Crystal record: Hg2SiGeS2 (Pc)

Hg2SiGeS2 was built from HgGeSe (Pmn21) by replacing Se by S, then replacing 50% of the Ge by Si in an ordered pattern.

Structure relaxed by PBEsol in the program GPAW. Relaxed separately: the machine-learned potential PET-OMAD-S and MS-B86bl (VASP).

Computing times, on virtual CPUs of a shared Intel Xeon server
Method | k-points | One run
PBEsol (GPAW) | 4×4×4 | 6.4 min on 4 CPUs
MS-B86bl (VASP) | 4×4×4 | not given
HSE06 (VASP) | 2×2×2 | not given
PET-OMAD-S | n/a | under 1 s on 1 CPU
One run is the wall time to compute the 12-atom cell from scratch, at fixed geometry with those k-points, plus any analysis of its bands, orbitals and charges, which differs between methods.

Spin-orbit coupling is left out of the properties listed below, though the crystal holds Hg. The formation energy's elemental references include the S8 molecule. MS-B86bl is a meta-GGA “made simple”, meant for molecules on metals. MS-B86bl typically makes a semiconductor's gap 0.8 eV too narrow.

The crystal is monoclinic, Pc (No. 7), with a = 6.226 Å, b = 7.335 Å, c = 6.188 Å, β = 114.1°. Its sites are Si 2a (0.747, 0.606, 0.248); Ge 2a (0.251, 0.368, 0.253); S 2a (0.971, 0.608, 0.020), 2a (0.491, 0.388, 0.016); Hg 2a (0.989, 0.048, 0.973), 2a (0.502, 0.049, 0.539).

Method | Band gap (eV) | Formation energy (eV/atom) | Volume per atom (Å³) | Bulk modulus (GPa)
PBEsol | 0.00 | −0.134 | 21.49 | n/a
PET-OMAD-S | n/a | −0.147 | 21.30 | 25
MS-B86bl | 0.24 | −0.030 | 25.46 | n/a

It has no band gap in PBEsol. BEEF-vdW in the program VASP has no result, as it relaxes the crystal to another structure. r2SCAN in the program VASP has no result, as it relaxes the crystal to another structure.

At 0 K, PET-OMAD-S finds no imaginary vibration in a supercell of 48 atoms. Its PBEsol energy of mixing from HgGeS and HgSiS in the Pmn21 structure is −4 meV/atom.